Relaxed structures: MgH2O2

In a sheet of MgH2O2, every Mg atom was replaced by Ca, Zn or Cd. Each began in the structure of MgH2O2, and the atoms and the in-plane lattice relaxed within its symmetry.

A sheet of MgH2O2, relaxed in PBE (VASP):
5
Lattice="3.1735 0 0 -1.5867 2.7483 0 0 0 17.0247" pbc="T T F"
H 0 1.832 6.51
O 0 1.832 7.476
Mg 0 0 8.512
O 1.587 0.916 9.549
H 1.587 0.916 10.515

A sheet of ZnH2O2, relaxed in PBE (VASP):
5
Lattice="3.2367 0 0 -1.6184 2.8031 0 0 0 17.0353" pbc="T T F"
H 0 1.869 6.515
O 0 1.869 7.485
Zn 0 0 8.518
O 1.618 0.934 9.55
H 1.618 0.934 10.52

A sheet of CdH2O2, relaxed in PBE (VASP):
5
Lattice="3.5809 0 0 -1.7905 3.1012 0 0 0 17.3421" pbc="T T F"
H 0 2.067 6.6
O 0 2.067 7.571
Cd 0 0 8.671
O 1.79 1.034 9.771
H 1.79 1.034 10.742
